Ga2Al4PAs5 (P3m1)

The starting structure is that of AlAs (F-43m), with 1/6 of the As replaced by P and 1/3 of the Al replaced by Ga in one ordered arrangement.

Method
PBEsol: plane-wave DFT (VASP), gave the structure
PET-OMat-S: machine-learned potential, relaxed for itself
PBE: plane-wave DFT (GPAW), relaxed for itself

Computing times, on virtual CPUs of a shared server
Method | k-points | One run
PBEsol (VASP) | 7×7×1 | not given
PBE (GPAW) | 7×7×1 | 33 s on 2 CPUs
r2SCAN+D3(BJ) (GPAW) | 7×7×1 | 84 s on 4 CPUs
HSE06 (VASP) | 4×4×1 | not given
PET-OMat-S | n/a | under 1 s on 1 CPU
One run is the wall time to compute the 12-atom cell from scratch, at fixed geometry with those k-points, plus any analysis of its bands, orbitals and charges, which differs between methods.

The formation energy's elemental references include orthorhombic P.

Structure
The crystal is trigonal (P3m1). Its primitive cell in POSCAR format:
Ga2Al4PAs5
1.0
3.9887 0 0
-1.9944 -3.4543 0
0 0 -19.5222
Al P Ga As
4 1 2 5
Direct
0 0 0.0006
0.3333 0.6667 0.6645
0 0 0.4959
0.6667 0.3333 0.337
0.6667 0.3333 0.4586
0.6667 0.3333 0.8328
0.3333 0.6667 0.1691
0.6667 0.3333 0.9584
0.3333 0.6667 0.7903
0 0 0.6219
0.3333 0.6667 0.2946
0 0 0.1265

Ga has 4 As at 2.45 Å.

Stability
At 0 K, PBEsol finds no imaginary vibration at the zone centre.

Properties
Method | Formation energy (eV/atom) | Bulk modulus (GPa) | Shear modulus (GPa)
PBEsol | −0.410 | 74 | 42
PET-OMat-S | −0.449 | 67 | 41
PBE | −0.456 | n/a | n/a